Relaxed structures: Bi2Te2Se

In Bi2Te2Se, a fraction x of the Se atoms was replaced by S. Every composition used one cell of 10 atoms with 2 of these sites, and the atoms and the lattice relaxed.

Bi2Te2Se (C2/m), relaxed in r2SCAN+D3(BJ) (VASP):
{"group": "C2/m", "cell": {"a": 7.454, "b": 4.302, "c": 10.579, "beta": 103.6}, "sites": [["Bi", "4i", 0.1066, 0.5, 0.8204], ["Se", "2a", 0, 0, 0], ["Te", "4i", 0.2166, 0, 0.6497]]}

Bi2Te2Se (C2/m), relaxed in rev-vdW-DF2 (VASP):
{"group": "C2/m", "cell": {"a": 7.5, "b": 4.329, "c": 10.418, "beta": 103.89}, "sites": [["Bi", "4i", 0.1057, 0.5, 0.8173], ["Se", "2a", 0, 0, 0], ["Te", "4i", 0.214, 0, 0.6414]]}

Bi2Te2Se (C2/m), relaxed in vdW-DF3-opt2 (Quantum ESPRESSO):
{"group": "C2/m", "cell": {"a": 7.49, "b": 4.324, "c": 10.365, "beta": 103.95}, "sites": [["Bi", "4i", 0.1054, 0.5, 0.8166], ["Se", "2a", 0, 0, 0], ["Te", "4i", 0.2135, 0, 0.6401]]}

Bi2Te2Se (C2/m), relaxed in r2SCAN+rVV10 (VASP):
{"group": "C2/m", "cell": {"a": 7.46, "b": 4.306, "c": 10.602, "beta": 103.58}, "sites": [["Bi", "4i", 0.1068, 0.5, 0.821], ["Se", "2a", 0, 0, 0], ["Te", "4i", 0.2167, 0, 0.6501]]}

Bi4Te4SeS (P2/m), relaxed in rev-vdW-DF2 (VASP):
{"group": "P2/m", "cell": {"a": 7.452, "b": 4.302, "c": 10.363, "beta": 103.86}, "sites": [["Bi", "2m", 0.3895, 0, 0.1809], ["Bi", "2n", 0.1033, 0.5, 0.8249], ["S", "1a", 0, 0, 0], ["Se", "1e", 0.5, 0.5, 0], ["Te", "2m", 0.2143, 0, 0.6482], ["Te", "2n", 0.2848, 0.5, 0.3598]]}

Bi4Te4SeS (P2/m), relaxed in vdW-DF3-opt2 (Quantum ESPRESSO):
{"group": "P2/m", "cell": {"a": 7.443, "b": 4.297, "c": 10.312, "beta": 103.91}, "sites": [["Bi", "2m", 0.3897, 0, 0.1814], ["Bi", "2n", 0.1031, 0.5, 0.8244], ["S", "1a", 0, 0, 0], ["Se", "1e", 0.5, 0.5, 0], ["Te", "2m", 0.2139, 0, 0.647], ["Te", "2n", 0.2852, 0.5, 0.3609]]}

Bi2Te2S (C2/m), relaxed in r2SCAN+D3(BJ) (VASP):
{"group": "C2/m", "cell": {"a": 7.371, "b": 4.254, "c": 10.44, "beta": 103.64}, "sites": [["Bi", "4i", 0.1094, 0.5, 0.8293], ["S", "2a", 0, 0, 0], ["Te", "4i", 0.218, 0, 0.6545]]}

Bi2Te2S (C2/m), relaxed in vdW-DF3-opt2 (Quantum ESPRESSO):
{"group": "C2/m", "cell": {"a": 7.399, "b": 4.271, "c": 10.251, "beta": 103.95}, "sites": [["Bi", "4i", 0.1086, 0.5, 0.8264], ["S", "2a", 0, 0, 0], ["Te", "4i", 0.2152, 0, 0.646]]}

Bi2Te2S (C2/m), relaxed in r2SCAN+rVV10 (VASP):
{"group": "C2/m", "cell": {"a": 7.378, "b": 4.258, "c": 10.46, "beta": 103.63}, "sites": [["Bi", "4i", 0.1097, 0.5, 0.8301], ["S", "2a", 0, 0, 0], ["Te", "4i", 0.2182, 0, 0.6549]]}
